Monoclinic Sc2InAlGa2N6 from first principles

This crystal was modelled from Sc2InGa3N6 (Pm; itself made from ScN by substitution) by replacing 33.3% of the Ga by Al in an ordered pattern.

How was it computed?
The geometry is from HSE06 (our DFT code, 420 eV cutoff) under symmetry constraints. Values from r2SCAN (our DFT code) and the machine-learned potential SevenNet-l3i5 follow a separate relaxation.

Computing times, on virtual CPUs of a shared Intel Xeon server
Method | k-points | One run
HSE06 (our DFT code) | 3×5×2 | 3 min on 1 CPU
r2SCAN (our DFT code) | 5×9×4 | 2.4 min on 2 CPUs
r2SCAN+D3(BJ)-ATM (our DFT code) | 5×9×4 | 1.9 min on 1 CPU
DD-RSH-CAM (VASP) | 3×5×2 | not given
G0W0@HSE06 (VASP) | 2×4×2 | not given
evGW0@r2SCAN (VASP) | 2×4×2 | not given
G0W0+BSE (VASP) | 5×9×4 | not given
SevenNet-l3i5 | n/a | 1.5 s on 1 CPU
One run is the wall time to compute the 12-atom cell from scratch, at fixed geometry with those k-points, plus any analysis of its bands, orbitals and charges, which differs between methods. One run of DD-RSH-CAM (VASP) leaves out the run for its permittivity. Semilocal runs correct the energies, forces and stresses of HSE06 (our DFT code) for a coarse k-mesh, and a single run's time leaves them out. The time of a method with +BSE in its name includes its semilocal bands and screening, but not the run whose gap it borrows.

The HSE06 k-mesh is coarse, which can put its gap about 0.05 eV off.

Where are the atoms?
The crystal is monoclinic (Pm). Its primitive cell in POSCAR format:
Sc2InAlGa2N6
1.0
5.3252 0 0.0162
0 3.0844 0
0.0226 0 7.5601
N Sc Al Ga In
6 2 1 2 1
Direct
0.676 0 0.8477
0.1582 0.5 0.8555
0.9937 0 0.4952
0.8261 0.5 0.1582
0.5131 0.5 0.4853
0.3296 0 0.1555
0.168 0.5 0.323
0.8321 0.5 0.6704
0.9963 0 0.0004
0.5012 0.5 0.0075
0.6718 0 0.3297
0.3339 0 0.6715

What does the calculation predict?
Method | Band gap (eV) | Formation energy (eV/atom) | Volume per atom (Å³) | Bulk modulus (GPa)
HSE06 | 2.42 | −0.815 | 10.35 | n/a
r2SCAN | 1.69 | −0.928 | 10.42 | n/a
SevenNet-l3i5 | n/a | −0.761 | 10.82 | 142

In HSE06 the gap is indirect. The self-consistent evGW0@r2SCAN in the program VASP gives a band gap of 2.18 eV. PBEsol in our DFT code disagrees on the bulk modulus, giving 214 GPa. Local-orbital PBEsol in the program CP2K disagrees on the band gap, giving 1.04 eV. Excitons were added by the Bethe-Salpeter equation (G0W0+BSE, in VASP), on r2SCAN bands moved rigidly to the gap of G0W0@HSE06. The equation's k-mesh and limited bands can put its refractive index 5% off, or 10% near the absorption edge. Too narrow a borrowed gap puts the excitons too low by as much, and an index too high. In G0W0+BSE, the mean refractive index at 589 nm is 2.93.

What is known of its stability?
At 0 K, HSE06 finds no imaginary vibration at the zone centre. Its HSE06 energy of mixing from Sc2InGa3N6 and Sc2InAl3N6 in the Pm structure is +8 meV/atom.